Relaxed structures from a DFT study of interstitial Cr in MgO (Fm-3m)

They can include metastable forms and reference structures, such as a clean host or a free molecule. Learned potentials proposed many of the starting structures, and made any amorphous part.

A periodic cell (CrMg39O39, charge +6), relaxed in HSE06:
79
Lattice="-6.306 4.204 6.306 -6.306 -6.306 4.204 6.306 4.204 6.306" pbc="T T T"
Mg -1.767 -0.319 1.774
O -2.09 -2.154 2.104
O 0.072 -0.013 2.091
Cr -3.157 1.048 3.152
O -4.162 2.056 4.135
Mg -4.201 -4.23 4.19
O -4.217 -2.175 4.223
Mg -2.108 -2.185 4.199
Mg 0.074 0.01 4.191
O -2.147 0.06 4.153
O 0.072 2.112 4.209
Mg 2.115 2.109 4.227
Mg -4.543 -0.333 4.518
Mg -1.767 2.42 4.526
Mg -6.232 -4.219 6.312
O -4.188 -4.227 6.305
O -6.317 -2.126 6.298
O -2.122 -2.062 6.28
O -0.023 0.04 6.28
O -6.3 2.106 6.284
O 2.12 2.127 6.347
O 0.007 4.197 6.323
Mg -4.191 -2.166 6.368
Mg -6.384 0.018 6.368
O -4.22 0 6.355
Mg -2.123 0.022 6.377
Mg -4.204 2.1 6.373
O -2.092 2.113 6.366
Mg 0.078 2.112 6.395
O -8.396 -2.052 8.4
O -4.188 -2.103 8.4
Mg -2.092 -2.105 8.391
Mg -6.241 -2.033 8.393
Mg -8.418 -0.001 8.405
O -6.311 -0.002 8.406
Mg -4.207 -0.001 8.405
O -2.08 -0.001 8.405
Mg 0.015 -0.003 8.407
Mg -6.242 2.03 8.417
Mg 2.122 2.019 8.431
O -4.188 2.099 8.411
Mg -2.095 2.101 8.42
O 0.027 2.117 8.445
Mg -4.193 4.193 8.379
O -2.126 4.199 8.422
Mg -0.081 4.206 8.419
O 2.144 4.247 8.472
Mg -4.201 -2.103 10.437
O -2.093 -2.116 10.444
Mg -6.384 -0.019 10.443
Mg -2.121 -0.027 10.434
Mg -4.192 2.163 10.443
O -10.492 -2.13 10.464
O -8.427 -0.011 10.511
O -4.22 -0.003 10.456
O -0.023 -0.042 10.531
Mg -0.076 2.01 10.513
O -6.317 2.123 10.513
O -2.122 2.058 10.53
O -4.188 4.223 10.505
Mg -2.114 4.193 10.511
O -0.072 4.195 10.519
O -2.126 6.307 10.489
Mg -0.082 6.304 10.495
Mg -8.425 -2.04 10.569
Mg -4.54 0.328 12.294
Mg -2.117 6.243 12.547
Mg -8.419 0.01 12.606
O -6.377 0.005 12.597
Mg -6.382 2.189 12.605
O -4.216 2.172 12.588
Mg -2.108 2.182 12.611
Mg -4.2 4.227 12.621
O -2.121 4.212 12.605
O -2.15 -0.064 12.66
O -6.279 2.085 14.672
Mg -4.186 2.183 14.687
O -4.216 4.203 14.712
Mg -6.228 2.089 16.721

A periodic cell (CrMg39O39, charge +6), relaxed in DD-RSH-CAM:
79
Lattice="-6.306 4.204 6.306 -6.306 -6.306 4.204 6.306 4.204 6.306" pbc="T T T"
Mg -1.684 -0.386 1.695
O -2.093 -2.151 2.134
O 0.083 -0.007 2.122
Cr -3.146 1.041 3.143
O -4.067 1.983 4.03
O -2.225 0.151 4.084
Mg -4.197 -4.245 4.199
Mg -2.086 -2.277 4.213
O -4.183 -2.176 4.195
Mg 0.185 0.002 4.209
O 0.082 2.091 4.164
Mg 2.14 2.087 4.189
Mg -4.608 -0.405 4.572
Mg -1.684 2.471 4.59
O -4.176 4.151 6.232
Mg -6.121 -4.224 6.281
O -4.157 -4.23 6.28
O -6.305 -2.124 6.27
O -2.117 -2.047 6.252
O -4.201 0.034 6.336
O -0.032 0.044 6.266
O -6.293 2.119 6.283
O 0.013 4.169 6.309
Mg -4.154 -2.199 6.362
Mg -2.106 0.021 6.446
Mg -6.391 0.054 6.376
O -2.11 2.095 6.361
Mg 0.114 2.098 6.422
O 2.129 2.137 6.359
Mg -4.207 2.112 6.463
Mg -6.208 -2.031 8.335
O -8.398 -2.071 8.355
O -4.183 -2.107 8.362
Mg -2.096 -2.116 8.366
Mg -8.404 -0.009 8.398
O -6.3 -0.009 8.398
Mg -4.195 -0.009 8.398
O -2.08 -0.009 8.398
Mg 0.007 -0.009 8.398
Mg 2.119 1.943 8.428
O -4.183 2.089 8.434
Mg -2.096 2.098 8.43
Mg -4.166 4.201 8.403
O -2.136 4.18 8.415
Mg -0.172 4.181 8.409
Mg -6.207 2.013 8.461
O 0.044 2.123 8.451
O 2.236 4.307 8.56
Mg -4.208 -2.13 10.333
Mg -2.106 -0.04 10.349
O -2.11 -2.113 10.434
Mg -6.391 -0.072 10.42
Mg -4.154 2.181 10.435
O -4.2 -0.052 10.46
O -0.032 -0.063 10.53
O -8.416 -0.045 10.495
O -2.116 2.029 10.544
Mg -0.1 1.967 10.505
O -6.305 2.106 10.526
O -4.157 4.211 10.516
Mg -2.127 4.2 10.494
O -0.069 4.226 10.498
O -2.136 6.313 10.483
Mg -0.172 6.312 10.489
Mg -8.445 -2.045 10.588
Mg -4.608 0.386 12.225
Mg -2.139 6.232 12.514
Mg -8.433 -0.014 12.608
O -6.375 -0.039 12.604
Mg -6.407 2.219 12.597
O -4.182 2.157 12.6
Mg -2.085 2.26 12.582
Mg -4.197 4.227 12.597
O -2.11 4.231 12.606
O -2.222 -0.174 12.712
O -6.261 2.063 14.65
Mg -4.186 2.243 14.673
O -4.213 4.195 14.704
Mg -6.192 2.088 16.679

A periodic cell (CrMg39O39, charge +5, net moment 1 μB), relaxed in DD-RSH-CAM:
79
Lattice="-6.306 4.204 6.306 -6.306 -6.306 4.204 6.306 4.204 6.306" pbc="T T T"
Mg -1.677 -0.344 1.689
O -2.088 -2.129 2.111
O 0.102 -0.013 2.105
Cr -3.146 0.968 3.143
O -2.16 0.112 4.13
O -4.102 1.942 4.07
Mg -4.196 -4.23 4.197
O -4.197 -2.153 4.201
Mg -2.093 -2.229 4.204
Mg 0.154 0.005 4.206
O 0.072 2.101 4.18
Mg 2.132 2.092 4.194
Mg -1.741 2.426 4.536
Mg -4.614 -0.364 4.577
O -4.17 4.155 6.233
Mg -6.149 -4.226 6.288
O -4.165 -4.225 6.284
O -6.316 -2.127 6.282
O -2.116 -2.055 6.259
O -0.021 0.035 6.272
O -6.288 2.109 6.279
O 2.125 2.136 6.346
O 0.016 4.187 6.313
Mg -4.167 -2.191 6.366
Mg -6.401 0.036 6.386
O -4.207 0.013 6.357
Mg -2.099 0.018 6.421
Mg -4.198 2.101 6.432
O -2.098 2.1 6.352
Mg 0.094 2.102 6.399
O -8.395 -2.07 8.374
O -4.186 -2.106 8.376
Mg -2.092 -2.114 8.367
Mg -6.221 -2.039 8.364
Mg -8.413 0.001 8.404
O -6.306 -0.004 8.404
Mg -4.191 -0.008 8.404
O -2.078 -0.007 8.396
Mg 0.009 -0.004 8.393
Mg -6.206 2.023 8.444
Mg 2.115 1.982 8.422
O -4.177 2.09 8.425
Mg -2.092 2.098 8.423
O 0.036 2.123 8.442
Mg -4.163 4.2 8.399
O -2.126 4.187 8.411
Mg -0.142 4.191 8.405
O 2.164 4.293 8.493
Mg -4.207 -2.117 10.366
O -2.1 -2.116 10.418
Mg -6.381 -0.041 10.435
Mg -2.103 -0.037 10.371
Mg -4.168 2.169 10.443
O -0.023 -0.055 10.526
O -8.417 -0.024 10.495
O -4.204 -0.026 10.463
O -2.118 2.035 10.543
Mg -0.096 1.981 10.504
O -6.311 2.117 10.512
O -4.167 4.212 10.514
Mg -2.129 4.198 10.495
O -0.087 4.21 10.505
O -2.129 6.31 10.48
Mg -0.143 6.303 10.486
Mg -8.427 -2.047 10.575
Mg -4.553 0.336 12.276
Mg -2.134 6.237 12.514
Mg -8.427 -0.006 12.603
O -6.367 -0.015 12.597
O -4.19 2.148 12.598
Mg -6.389 2.196 12.594
Mg -2.095 2.23 12.593
Mg -4.202 4.225 12.6
O -2.116 4.225 12.611
O -2.184 -0.197 12.694
O -6.256 2.063 14.655
Mg -4.181 2.221 14.672
O -4.21 4.202 14.707
Mg -6.184 2.089 16.678

A periodic cell (CrMg39O39, charge +4, net moment 2 μB), relaxed in DD-RSH-CAM:
79
Lattice="-6.306 4.204 6.306 -6.306 -6.306 4.204 6.306 4.204 6.306" pbc="T T T"
Mg -1.7 -0.365 1.709
O -2.081 -2.16 2.095
O 0.092 -0.022 2.091
Cr -3.119 1.002 3.113
O -2.141 0.052 4.142
O -4.111 2.006 4.087
Mg -4.204 -4.224 4.2
O -4.21 -2.157 4.213
Mg -2.097 -2.191 4.202
Mg 0.107 0.003 4.2
O 0.061 2.108 4.201
Mg 2.124 2.09 4.199
Mg -4.556 -0.329 4.531
Mg -1.77 2.424 4.533
Mg -6.198 -4.224 6.292
O -4.182 -4.225 6.294
O -6.313 -2.126 6.291
O -2.117 -2.065 6.272
O -0.025 0.028 6.279
O -6.288 2.104 6.279
O 2.126 2.118 6.335
O 0.013 4.191 6.315
Mg -4.179 -2.187 6.366
Mg -6.389 0.016 6.372
O -4.219 -0.001 6.351
Mg -2.107 0.015 6.389
Mg -4.193 2.099 6.398
O -2.091 2.109 6.359
Mg 0.088 2.098 6.391
O -8.39 -2.059 8.392
O -4.188 -2.108 8.395
Mg -2.095 -2.114 8.377
Mg -6.224 -2.044 8.379
Mg -8.414 -0.004 8.402
O -6.299 -0.009 8.403
Mg -4.183 -0.013 8.404
O -2.083 -0.01 8.4
Mg 0.007 -0.003 8.396
Mg -6.204 2.014 8.432
Mg 2.114 2.011 8.42
O -4.179 2.089 8.413
Mg -2.091 2.097 8.42
O 0.03 2.113 8.434
Mg -4.171 4.202 8.398
O -2.114 4.193 8.413
Mg -0.096 4.191 8.409
O 2.154 4.24 8.462
O -10.478 -2.141 10.449
Mg -4.2 -2.118 10.416
O -2.089 -2.126 10.426
Mg -6.384 -0.032 10.439
Mg -2.104 -0.033 10.41
Mg -4.173 2.169 10.441
O -8.423 -0.009 10.501
O -4.216 -0.011 10.466
O -0.018 -0.048 10.516
O -2.113 2.05 10.528
Mg -0.078 1.996 10.504
O -6.309 2.109 10.507
O -4.182 4.211 10.506
Mg -2.122 4.188 10.492
O -0.069 4.197 10.516
O -2.119 6.3 10.483
Mg -0.108 6.3 10.485
Mg -8.423 -2.037 10.582
Mg -4.549 0.332 12.296
Mg -2.126 6.219 12.51
O -2.134 -0.101 12.646
Mg -8.428 0 12.608
O -6.372 -0.002 12.592
Mg -6.39 2.194 12.598
O -4.201 2.156 12.59
Mg -2.093 2.185 12.593
Mg -4.208 4.216 12.598
O -2.115 4.203 12.604
O -6.263 2.068 14.663
Mg -4.182 2.198 14.676
O -4.208 4.204 14.706
Mg -6.192 2.093 16.688

A periodic cell (CrMg39O39, charge +3, net moment 3 μB), relaxed in DD-RSH-CAM:
79
Lattice="-6.306 4.204 6.306 -6.306 -6.306 4.204 6.306 4.204 6.306" pbc="T T T"
O -2.138 -1.977 2.132
O -0.123 0.032 2.125
Cr -2.287 0.182 2.279
Mg 2.004 2.124 4.144
Mg -4.152 -4.105 4.224
O -4.207 -2.058 4.214
O -2.152 0.053 4.178
O -4.217 2.129 4.22
O -0.044 2.117 4.198
Mg -2.122 -2.089 4.266
Mg -4.285 0.027 4.287
Mg -0.006 0.033 4.256
Mg -2.125 2.178 4.28
O -4.244 -4.194 6.3
Mg -6.315 -4.137 6.316
O -6.333 -2.085 6.328
Mg -4.225 -2.079 6.32
O -2.128 -2.077 6.316
Mg -6.317 -0.017 6.323
O -4.213 0.008 6.339
Mg -2.131 0.021 6.346
O -0.049 0.021 6.309
O -6.248 2.043 6.257
Mg -4.19 2.108 6.317
O -2.125 2.116 6.329
Mg -0.045 2.134 6.313
O 2.004 2.109 6.312
O -0.019 4.216 6.341
O 4.167 4.228 6.427
Mg -7.279 3.069 7.275
O -8.418 -2.08 8.421
Mg -6.328 -2.09 8.429
O -4.208 -2.105 8.435
Mg -2.123 -2.092 8.374
Mg -4.162 -0.052 8.423
Mg -8.43 -0.021 8.435
O -6.32 -0.022 8.45
O -2.109 -0.003 8.439
Mg -0.035 0.095 8.359
Mg -2.113 2.118 8.419
O -0.021 2.141 8.419
Mg 2.036 2.109 8.435
Mg -4.176 4.228 8.424
O -2.124 4.219 8.418
Mg -0.053 4.213 8.437
O -4.181 2.115 8.451
O 2.121 4.254 8.456
Mg -6.04 1.838 8.746
Mg 0.263 -1.759 10.252
O -10.488 -2.058 10.522
Mg -8.418 -2.078 10.536
Mg -4.271 -2.081 10.506
O -8.411 0.041 10.517
O -4.223 0.012 10.535
Mg -2.13 0.056 10.503
O -0.012 0.09 10.513
O -2.113 2.109 10.543
Mg -0.014 2.136 10.526
O -4.235 4.222 10.519
Mg -2.113 4.163 10.466
O -0.031 4.214 10.524
O -2.146 6.319 10.489
Mg -0.009 6.308 10.503
Mg -6.334 -0.052 10.602
O -6.314 2.116 10.594
Mg -4.154 2.122 10.596
Mg -2.454 6.05 12.349
Mg -8.435 0.016 12.626
O -6.335 0.005 12.645
Mg -4.285 0.07 12.64
Mg -6.347 2.117 12.637
O -4.216 2.117 12.637
Mg -2.107 2.139 12.635
Mg -4.303 4.162 12.636
O -2.147 4.192 12.63
O -2.155 -0.021 12.652
O -6.324 2.141 14.697
Mg -4.162 2.113 14.681
O -4.22 4.234 14.729

A periodic cell (CrMg39O39, charge +2, net moment 4 μB), relaxed in DD-RSH-CAM:
79
Lattice="-6.306 4.204 6.306 -6.306 -6.306 4.204 6.306 4.204 6.306" pbc="T T T"
Mg -2.111 -0.074 1.995
O -2.116 -2.134 2.082
O -0.037 -0.019 2.096
Cr -2.464 1.889 3.846
O -2.17 -0.032 4.14
Mg -4.274 -4.19 4.172
O -4.218 -2.123 4.177
Mg -2.114 -2.129 4.172
Mg -4.313 -0.068 4.188
Mg -0.018 -0.025 4.182
O -4.39 2.056 4.223
O 0.088 2.099 4.18
Mg 2.13 2.071 4.18
Mg -1.101 3.044 5.204
Mg -6.303 -4.233 6.248
O -6.296 -2.114 6.238
Mg -4.154 -2.123 6.225
Mg -6.343 0.022 6.235
O -0.047 4.149 6.249
O -4.211 -4.224 6.275
O -2.108 -2.106 6.267
O -4.228 -0.019 6.282
Mg -2.131 -0.014 6.296
O -0.008 -0.047 6.295
O -6.355 2.08 6.297
Mg -4.276 2.08 6.309
O 2.149 2.062 6.315
O -4.278 4.194 6.307
O 4.183 4.17 6.262
Mg 6.266 4.172 6.291
O -2.141 2.1 6.381
Mg 0.275 1.84 6.56
Mg -6.04 -1.91 8.138
O -8.5 -2.239 8.319
O -4.155 -2.099 8.361
Mg -2.11 -2.115 8.386
Mg -0.029 -0.081 8.437
Mg -8.444 -0.016 8.363
O -6.335 -0.014 8.361
Mg -4.169 0.038 8.38
O -2.11 -0.009 8.381
Mg -6.336 2.08 8.386
O -4.237 2.091 8.394
Mg -2.127 2.085 8.426
O 0.017 2.067 8.437
Mg 2.152 2.081 8.443
O -2.146 4.202 8.444
Mg -0.035 4.181 8.409
O 2.07 4.196 8.37
Mg -4.292 4.178 8.454
O -4.259 -0.036 10.449
Mg -2.117 -0.03 10.443
Mg -4.192 -2.124 10.47
O -8.454 -0.016 10.475
Mg -6.357 -0.008 10.454
O -0.013 -0.027 10.478
O -6.344 2.083 10.481
Mg -4.243 2.075 10.477
O -2.134 2.075 10.474
Mg -0.034 2.071 10.482
O -4.232 4.174 10.51
Mg -2.134 4.173 10.49
O -0.049 4.169 10.481
O -2.127 6.285 10.492
Mg -0.078 6.284 10.49
Mg -8.688 -1.912 10.766
O -2.082 -0.044 12.437
Mg -4.338 -0.031 12.475
Mg -2.117 2.065 12.521
Mg -8.429 0.03 12.64
O -6.364 -0.036 12.551
O -4.23 2.032 12.579
Mg -6.336 2.076 12.577
Mg -4.167 4.102 12.584
O -2.117 4.147 12.59
Mg -2.114 6.272 12.584
O -6.346 2.074 14.688
Mg -4.294 2.069 14.687
O -4.223 4.16 14.684

A periodic cell (CrMg39O39, charge +1, net moment 5 μB), relaxed in DD-RSH-CAM:
79
Lattice="-6.306 4.204 6.306 -6.306 -6.306 4.204 6.306 4.204 6.306" pbc="T T T"
Mg -1.924 -0.164 1.954
O -2.087 -2.144 2.07
O 0.053 -0.019 2.057
Cr -3.163 1.045 3.614
Mg -4.221 -4.227 4.196
O -4.244 -2.216 4.216
Mg -2.063 -2.163 4.194
O -1.851 -0.227 4.162
Mg 0.083 -0.032 4.191
O 0.124 2.142 4.21
Mg 2.135 2.095 4.208
Mg -1.687 2.498 4.442
Mg -4.627 -0.409 4.454
Mg -2.085 -0.008 6.248
Mg -4.225 2.123 6.241
Mg -6.28 -4.222 6.293
O -4.195 -4.221 6.305
O -6.299 -2.098 6.297
O -2.116 -2.109 6.299
O -4.246 -0.035 6.313
O 0.017 0.019 6.3
O -6.329 2.096 6.296
O -2.058 2.143 6.31
O 2.123 2.1 6.315
Mg 2.111 4.199 6.312
O 4.208 4.188 6.29
Mg -4.181 -2.186 6.359
Mg -6.398 0.02 6.358
Mg 0.087 2.093 6.373
O -4.173 -2.088 8.411
Mg -2.104 -2.078 8.397
O -8.365 -1.995 8.411
Mg -6.186 -1.996 8.394
Mg -8.421 0.018 8.402
O -6.289 0.016 8.398
Mg -4.173 0.022 8.388
O -2.112 0.015 8.379
Mg -0.023 -0.002 8.391
Mg -6.256 2.077 8.395
O -4.188 2.102 8.364
Mg -2.112 2.101 8.383
O -0.004 2.095 8.421
Mg 2.11 2.08 8.411
Mg -4.195 4.2 8.381
O -2.11 4.208 8.399
Mg -0.026 4.202 8.4
O 2.06 4.171 8.406
O -10.501 -2.085 10.491
O -6.305 -2.103 10.491
O -8.412 0.006 10.503
Mg -6.326 0.001 10.474
O -4.21 -0.007 10.488
Mg -2.125 -0.026 10.502
O -0.028 -0.028 10.504
Mg -0.123 1.98 10.494
O -6.245 2.053 10.492
Mg -4.194 2.115 10.463
O -2.133 2.073 10.498
O -4.189 4.199 10.491
Mg -2.137 4.188 10.494
O -0.127 4.162 10.521
O -2.119 6.308 10.5
Mg -0.083 6.342 10.489
O 1.851 6.541 10.467
Mg -8.42 -2.025 10.564
Mg -4.38 0.161 12.46
Mg -8.415 0.005 12.608
O -6.357 0.004 12.571
O -2.066 0.018 12.615
Mg -6.343 2.14 12.596
O -4.216 2.14 12.573
Mg -2.117 2.111 12.601
Mg -4.203 4.203 12.604
O -2.125 4.198 12.606
Mg -2.111 6.279 12.579
O -6.363 2.155 14.691
Mg -4.241 2.17 14.689
O -4.215 4.21 14.705
Mg -6.283 2.099 16.763

A periodic cell (CrMg39O39, net moment 4 μB), relaxed in DD-RSH-CAM:
79
Lattice="-6.306 4.204 6.306 -6.306 -6.306 4.204 6.306 4.204 6.306" pbc="T T T"
Mg -1.985 -0.152 1.979
O -2.095 -2.152 2.091
O 0.054 -0.063 2.091
Cr -3.145 1.652 3.156
Mg -4.209 -4.224 4.173
O -4.226 -2.15 4.229
Mg -2.12 -2.115 4.205
O -2.103 -0.091 4.205
Mg -0.019 0.002 4.19
Mg 2.13 2.088 4.214
Mg -4.331 -0.15 4.319
O 0.126 2.117 4.259
O -4.478 1.923 4.45
Mg -1.675 2.494 4.627
O 4.21 4.136 6.25
Mg -6.236 -4.242 6.279
O -4.196 -4.22 6.299
O -6.301 -2.13 6.312
Mg -4.199 -2.14 6.324
O -2.127 -2.098 6.321
Mg -6.343 -0.018 6.312
Mg -2.125 0.015 6.296
O -0.035 0.038 6.303
O -6.368 2.081 6.345
O 2.128 2.073 6.323
O -4.189 4.188 6.297
O 0.024 4.197 6.33
Mg 2.123 4.191 6.327
O -4.215 -0.059 6.353
Mg -4.231 2.079 6.359
O -2.05 2.125 6.428
Mg 0.113 2.083 6.427
O -4.181 -2.113 8.413
Mg -2.109 -2.117 8.405
Mg -6.195 -2.013 8.393
Mg -8.429 0.006 8.381
O -6.287 0.018 8.382
Mg -4.183 -0.002 8.388
O -2.093 -0.016 8.4
Mg 0.019 -0.026 8.406
Mg -6.293 2.071 8.395
O -4.189 2.101 8.39
Mg -2.076 2.092 8.429
O 0.02 2.078 8.438
Mg 2.122 2.07 8.435
O 2.102 4.107 8.412
Mg -4.199 4.202 8.393
O -2.105 4.206 8.429
Mg 0.016 4.194 8.431
O -8.257 -1.943 8.553
Mg -6.421 -0.011 10.399
O -4.257 0.005 10.391
Mg -2.081 -0.044 10.436
Mg -4.208 2.195 10.408
O -8.442 0.03 10.527
O 0.052 -0.034 10.45
Mg -0.024 2.043 10.514
O -6.323 2.078 10.487
O -2.119 2.069 10.499
O -0.062 4.127 10.521
O -4.203 4.222 10.47
Mg -2.112 4.169 10.512
O -2.115 6.279 10.507
Mg -0.077 6.274 10.527
Mg -8.42 -2.008 10.617
Mg -4.627 0.367 12.195
O -1.839 -0.182 12.343
O -4.351 2.242 12.472
Mg -8.439 0.01 12.624
O -6.432 0.009 12.561
Mg -2.109 2.009 12.614
Mg -6.412 2.205 12.608
Mg -4.207 4.205 12.592
O -2.116 4.159 12.601
Mg -2.112 6.26 12.595
Mg 0.021 8.382 12.579
Mg -4.197 2.019 14.692
O -6.313 2.082 14.689
O -4.198 4.173 14.693

A periodic cell (CrMg39O39, charge -1, net moment 3 μB), relaxed in DD-RSH-CAM:
79
Lattice="-6.306 4.204 6.306 -6.306 -6.306 4.204 6.306 4.204 6.306" pbc="T T T"
Mg -2.021 -0.135 2.02
O -2.099 -2.168 2.08
O 0.055 -0.066 2.091
Cr -3.155 1.735 3.144
Mg -4.208 -4.237 4.169
O -4.23 -2.165 4.229
Mg -2.129 -2.126 4.195
O -2.113 -0.138 4.2
Mg -0.043 0.006 4.185
Mg 2.129 2.089 4.216
Mg -4.287 -0.134 4.28
O 0.131 2.125 4.265
O -4.498 1.878 4.476
Mg -1.703 2.516 4.598
O 4.202 4.129 6.247
Mg -6.239 -4.245 6.284
O -4.198 -4.218 6.302
O -6.29 -2.134 6.32
Mg -4.2 -2.136 6.316
O -2.135 -2.101 6.327
Mg -6.332 -0.025 6.3
Mg -2.132 0.026 6.274
O -0.065 0.056 6.303
O -6.375 2.082 6.346
O 2.125 2.06 6.317
O -4.189 4.187 6.307
O -4.206 -0.066 6.351
Mg -4.228 2.081 6.353
O -2.049 2.137 6.435
Mg 0.097 2.099 6.418
O 0.079 4.202 6.387
Mg 2.131 4.197 6.367
O -4.171 -2.116 8.419
Mg -2.11 -2.117 8.408
Mg -6.171 -2.015 8.422
Mg -8.413 -0.003 8.384
O -6.259 0.033 8.369
Mg -4.181 0.001 8.381
O -2.097 -0.016 8.402
Mg 0.016 -0.035 8.398
Mg 2.122 2.048 8.432
Mg -6.305 2.077 8.388
O -4.184 2.106 8.383
Mg -2.07 2.092 8.432
O 0.018 2.065 8.442
O 2.125 4.038 8.437
Mg -4.203 4.205 8.391
O -2.1 4.207 8.436
Mg 0.053 4.198 8.443
O -8.12 -1.888 8.686
Mg -6.411 -0.012 10.403
O -4.259 0.018 10.377
Mg -2.091 -0.044 10.446
O 0.059 -0.037 10.438
O -6.365 2.078 10.445
Mg -4.237 2.202 10.391
O -4.201 4.24 10.447
Mg -0.022 2.042 10.522
O -2.125 2.066 10.495
O -0.06 4.116 10.517
Mg -2.108 4.16 10.513
O -2.112 6.276 10.509
Mg -0.07 6.273 10.522
Mg -8.392 -2.012 10.637
O -8.448 0.038 10.552
Mg -4.615 0.405 12.208
O -1.809 -0.228 12.324
O -4.479 2.304 12.355
Mg -8.44 0.01 12.629
O -6.444 0.019 12.561
Mg -2.121 1.977 12.632
Mg -6.438 2.212 12.586
Mg -4.221 4.204 12.578
O -2.117 4.154 12.6
Mg -2.113 6.259 12.6
Mg 0.013 8.382 12.584
Mg -4.183 1.989 14.664
O -6.325 2.081 14.69
O -4.193 4.164 14.685

A periodic cell (CrMg39O39, charge -2, net moment 4 μB), relaxed in DD-RSH-CAM:
79
Lattice="-6.306 4.204 6.306 -6.306 -6.306 4.204 6.306 4.204 6.306" pbc="T T T"
Mg -1.897 -0.379 1.9
O 0.057 -0.067 2.076
Cr -2.752 1.478 2.723
Mg -4.209 -4.222 4.18
O -4.215 -2.135 4.227
Mg -2.134 -2.113 4.23
Mg -4.257 -0.046 4.248
Mg -0.056 0.013 4.195
Mg 2.098 2.098 4.233
O -2.156 -0.054 4.289
O -4.291 2.038 4.289
O 0.06 2.121 4.278
Mg -1.892 2.289 4.586
O 4.231 4.124 6.245
Mg -6.223 -4.21 6.3
O -4.205 -4.214 6.318
O -6.244 -2.051 6.331
Mg -4.209 -2.101 6.32
O -2.137 -2.104 6.332
Mg -6.304 -0.017 6.31
O -4.211 -0.008 6.345
Mg -2.134 -0.006 6.341
O -0.033 0.02 6.321
O -6.327 2.072 6.321
Mg -4.23 2.081 6.321
O 2.113 2.081 6.332
O -4.192 4.183 6.308
O -0.007 4.204 6.337
O -2.092 2.115 6.443
Mg 0.067 2.102 6.398
Mg 2.116 4.214 6.376
Mg -2.116 4.258 6.387
Mg -6.257 -2.079 8.419
O -4.193 -2.109 8.434
Mg -2.114 -2.132 8.414
Mg -8.434 -0.033 8.406
O -6.307 -0.017 8.403
Mg -4.207 -0.02 8.41
O -2.114 -0.02 8.418
Mg 0.013 -0.022 8.412
O -8.399 1.967 8.397
Mg -6.252 2.023 8.409
O -4.209 2.087 8.404
Mg -2.104 2.102 8.436
O -0.007 2.077 8.437
Mg 2.085 2.075 8.445
Mg -4.209 4.189 8.409
O -2.123 4.212 8.422
Mg -0.018 4.18 8.442
O -8.376 -2.054 8.486
O 2.02 4.116 8.465
Mg -6.397 -0.009 10.448
O -4.283 0.027 10.442
Mg -2.1 -0.01 10.43
O 0.065 -0.035 10.442
O -2.13 2.157 10.449
O -8.442 0.002 10.527
O -6.342 2.097 10.503
Mg -0.016 2.067 10.533
Mg -4.219 2.154 10.469
O -4.233 4.215 10.502
Mg -2.118 4.191 10.493
O -0.036 4.181 10.528
O -2.123 6.277 10.509
Mg -0.02 6.278 10.525
O -1.745 0.33 12.255
Mg -4.6 0.226 12.385
Mg -8.453 0.001 12.631
O -6.451 0.009 12.601
Mg -6.399 2.177 12.615
O -4.297 2.169 12.569
Mg -2.1 2.16 12.601
Mg -4.235 4.196 12.61
O -2.118 4.176 12.599
Mg -2.113 6.217 12.554
Mg -4.189 2.028 14.69
O -6.315 2.078 14.696
O -4.206 4.178 14.699
Mg -6.262 2.091 16.766

A periodic cell (CrMg39O39, charge -2, net moment 4 μB), relaxed in DD-RSH-CAM:
79
Lattice="-6.306 4.204 6.306 -6.306 -6.306 4.204 6.306 4.204 6.306" pbc="T T T"
Mg -2.013 -0.135 2.019
O -2.094 -2.168 2.08
O 0.057 -0.063 2.087
Cr -3.163 1.731 3.137
Mg -4.207 -4.238 4.17
O -4.226 -2.165 4.234
Mg -2.128 -2.125 4.192
O -2.111 -0.129 4.203
Mg -0.04 0.004 4.184
Mg 2.13 2.091 4.217
Mg -4.29 -0.136 4.286
O 0.131 2.124 4.266
O -4.494 1.88 4.476
Mg -1.705 2.486 4.598
Mg -6.233 -4.245 6.285
O -4.195 -4.218 6.303
O -6.292 -2.136 6.321
Mg -4.202 -2.135 6.318
O -2.139 -2.097 6.325
Mg -6.336 -0.028 6.301
Mg -2.135 0.026 6.277
O -0.068 0.06 6.304
O -6.369 2.081 6.343
O 2.127 2.063 6.314
O 4.204 4.135 6.251
O -4.187 4.183 6.305
O -4.21 -0.064 6.353
Mg -4.227 2.079 6.357
O -2.049 2.135 6.438
Mg 0.104 2.097 6.425
O 0.075 4.201 6.384
Mg 2.131 4.201 6.375
Mg -2.085 4.287 6.431
O -4.171 -2.112 8.423
Mg -2.11 -2.116 8.409
Mg -6.171 -2.022 8.422
Mg -8.415 -0.012 8.383
O -6.264 0.027 8.369
Mg -4.184 0.001 8.382
O -2.1 -0.015 8.399
Mg 0.016 -0.033 8.4
Mg 2.125 2.045 8.435
Mg -6.308 2.077 8.385
O -4.185 2.107 8.382
Mg -2.069 2.093 8.435
O 0.014 2.067 8.446
O 2.128 4.029 8.442
Mg -4.199 4.208 8.387
O -2.095 4.206 8.437
Mg 0.059 4.202 8.443
O -8.126 -1.912 8.676
Mg -6.413 -0.012 10.401
O -4.26 0.025 10.376
Mg -2.095 -0.042 10.447
O 0.056 -0.039 10.443
O -6.368 2.078 10.441
Mg -4.235 2.207 10.384
O -4.203 4.243 10.442
O -8.446 0.031 10.545
Mg -0.02 2.043 10.524
O -2.123 2.067 10.497
O -0.06 4.118 10.518
Mg -2.108 4.162 10.515
O -2.113 6.281 10.507
Mg -0.071 6.274 10.518
Mg -4.618 0.42 12.205
O -1.809 -0.216 12.332
O -4.495 2.313 12.338
Mg -8.439 0.011 12.626
O -6.445 0.026 12.559
Mg -2.121 1.971 12.64
Mg -6.445 2.218 12.586
Mg -4.219 4.206 12.581
O -2.116 4.154 12.599
Mg -2.11 6.259 12.601
Mg 0.015 8.382 12.582
Mg -4.178 1.984 14.666
O -6.325 2.081 14.69
O -4.196 4.165 14.689
